Relaxed structures: Na2MnCl4

In Na2MnCl4, the spins of the Mn atoms were started parallel, alternating in sign from one plane of Mn to the next, or absent. The atoms, the lattice and the sizes of the moments relaxed in each state.

Na2MnCl4 (Pbam), spins ferromagnetic, relaxed in PBE (GPAW):
{"group": "Pbam", "cell": {"a": 6.953, "b": 12.019, "c": 3.865}, "sites": [["Cl", "4g", 0.12, 0.196, 0], ["Cl", "4h", 0.2387, 0.957, 0.5], ["Mn", "2a", 0, 0, 0], ["Na", "4h", 0.0861, 0.6806, 0.5]]}

Na2MnCl4 (Pbam), spins alternating (010) planes, relaxed in PBE (GPAW):
{"group": "Pbam", "cell": {"a": 6.954, "b": 12.013, "c": 3.866}, "sites": [["Cl", "4g", 0.1199, 0.804, 0], ["Cl", "4h", 0.2386, 0.0431, 0.5], ["Mn", "2a", 0, 0, 0], ["Na", "4h", 0.0862, 0.3194, 0.5]]}

Na2MnCl4 (Pbam), no spin, relaxed in PBE (GPAW):
{"group": "Pbam", "cell": {"a": 6.751, "b": 11.862, "c": 3.677}, "sites": [["Cl", "4g", 0.1213, 0.1873, 0], ["Cl", "4h", 0.2142, 0.9572, 0.5], ["Mn", "2a", 0, 0, 0], ["Na", "4h", 0.0768, 0.6789, 0.5]]}
